Crystal record: Ba3CoRhO6 (C2/c)

The starting structure is that of Sr3NiRhO6 (R-3c), with Ni replaced by Co, and Sr replaced by Ba.

VASP relaxed the atoms and the lattice in PBE+U, with PBE PAW potentials (O, Co, Rh_pv, Ba_sv_GW), a 520 eV cutoff, Gaussian smearing of 0.05 eV, U = 3.32 eV on Co d and 3×3×3 k-points along the computed cell's own vectors. r2SCAN was run once at that geometry, with no U, from the same starting spins. The spins are collinear and spin–orbit coupling is left out, so no moment has an orbital part. An atom's moment is the part within a sphere round it, so the atoms' moments needn't add up to the cell's. In a test, such moments on V to Ni lay typically 0.2 to 0.4 μB from measured ordered moments. In a test, a search of spin orders like the one below ended with antiparallel spins for three in four known antiferromagnets, and with parallel ones for seven in eight ferromagnets.

Computing times, on virtual CPUs of a shared Intel Xeon server
Method | k-points | Work | Runs | Total CPU time
PBE+U (VASP) | 3×3×3 | 1 cell of 22 atoms, relaxed | 24 | 15 h
r2SCAN (VASP) | 3×3×3 | 1 cell of 22 atoms, fixed geometry | 1 | 4.5 h
A total includes any relaxation, mostly from another method's geometry, and further runs for band edges, spin states, other properties or references, whose cells and meshes can differ.

In a metal, r2SCAN tends to overstate moments. The PBE+U formation energy is against the pure elements, each relaxed by the same method but with no U on Co. It includes the fitted corrections of Wang et al. (2021) that the Materials Project uses: −0.687 eV for each O and −1.638 eV for each Co. In a test on known compounds, such values lay typically 0.05 eV per atom from measured enthalpies, and over 0.18 in one case of ten. It doesn't show whether the crystal is stable against other compounds.

The crystal is monoclinic, C2/c (No. 15), with a = 9.567 Å, b = 10.141 Å, c = 7.043 Å, β = 94.4°. These and the sites are of the conventional cell, and the computed one has 22 atoms.

Element | Site | Position | Spin moment in PBE+U (μB) | Spin moment in r2SCAN (μB)
O | 8f | 0.0658, 0.1590, 0.0385 | −0.04 | 0.10
O | 8f | 0.2867, 0.3143, 0.2745 | −0.01 | 0.10
O | 8f | 0.3754, 0.0977, 0.0973 | 0.00 | 0.11
Co | 4e | 0, 0.7438, 1/4 | 2.64 | 2.76
Rh | 4c | 1/4, 1/4, 0 | −0.53 | 0.55
Ba | 8f | 0.1804, 0.0678, 0.3894 | 0.00 | 0.00
Ba | 4e | 0, 0.3861, 1/4 | 0.00 | 0.00

Net spin moment of the 22-atom cell: PBE+U gives 4.00 μB, r2SCAN gives 8.00 μB
Formation energy: PBE+U gives −2.297 eV/atom
Volume: PBE+U gives 15.49 Å³ per atom

In PBE+U the state given has antiparallel spins that don't cancel, and no gap or one of under 0.1 eV. Its spins started with sizes of 0.6 μB on Co and 1 μB on Rh. The crystal was first relaxed from a start with parallel spins, and one other pattern of signs was then tried at that geometry. The first state was taken further. The other had antiparallel spins that cancel, and lay 906 meV per atom of Co above it. An order that wasn't tried may lie lower. While the symmetry was kept, the lowest of these states had partly filled d levels and no gap. So it was relaxed again with no symmetry, which lets the d orbitals fill otherwise. That lowered it by 45 meV per atom, and gave the structure and values here. The orders weren't compared again. Any distortions of under 0.02 Å were then averaged out. The crystal started in the space group R-3c and ended in C2/c. That change may belong to this one state at 0 K, and need not be seen in a sample. r2SCAN reached another spin state than PBE+U did.